Computed properties of Pb2MgSSe2 (I4mm)

Pb2MgSSe2 was built from Pb2CdSSe2 (I4mm; itself made from PbSe by substitution) by replacing Cd by Mg.

Method
r2SCAN: meta-GGA DFT (VASP), gave the structure
G0W0@HSE06: many-body GW (VASP), at the r2SCAN geometry
PBEsol: plane-wave DFT (VASP), relaxed for itself

Computing times, on virtual CPUs of a shared Intel Xeon server
Method | k-points | One run
r2SCAN (VASP) | 9×9×9 | 4.7 min on 2 CPUs
PBEsol (VASP) | 9×9×9 | 2 min on 1 CPU
HSE06 (VASP) | 8×8×8 | 12 min on 16 CPUs
G0W0@HSE06 (VASP) | 3×3×3 | 25 min on 16 CPUs
One run is the wall time to compute the 6-atom cell from scratch, at fixed geometry with those k-points, plus any analysis of its bands, orbitals and charges, which differs between methods. HSE06 (VASP) takes its exact exchange from every second k-point along each axis.

The G0W0@HSE06 k-mesh misses a band edge, which was reached by a step of 0.33 eV along the r2SCAN bands. Spin-orbit coupling is left out of the properties listed below, though the crystal holds Pb. The formation energy's elemental references include the S8 molecule.

Structure
data_Pb2MgSSe2
_symmetry_space_group_name_H-M 'I4mm'
_symmetry_Int_Tables_number 107
_cell_length_a 4.207
_cell_length_b 4.207
_cell_length_c 17.612
_cell_angle_alpha 90
_cell_angle_beta 90
_cell_angle_gamma 90
loop_
_atom_site_label
_atom_site_fract_x
_atom_site_fract_y
_atom_site_fract_z
S1 0 0 0.5187
Se1 0 0 0.1669
Se2 0 0 0.8146
Mg1 0 0 0.6622
Pb1 0 0 0.0051
Pb2 0 0 0.3325

Mg has 1 S at 2.53 and 5 Se at 2.68 to 2.98 Å.

Properties
Property | r2SCAN | G0W0@HSE06 | PBEsol
Band gap (eV) | 1.28 | 1.86 | 0.81
Formation energy (eV/atom) | −0.892 | n/a | −0.743
Volume per atom (Å³) | 25.98 | n/a | 25.14
Harmonic-mean electron mass (m_e) | 0.260 | n/a | n/a
Harmonic-mean hole mass (m_e) | 0.41 | n/a | n/a

In r2SCAN the gap is indirect; the valence edge is mainly Se p and Pb s; the conduction edge is mainly Pb p and Mg s.

Stability
At 0 K, the machine-learned potential PET-OMAD-S finds no imaginary vibration in a supercell of 24 atoms.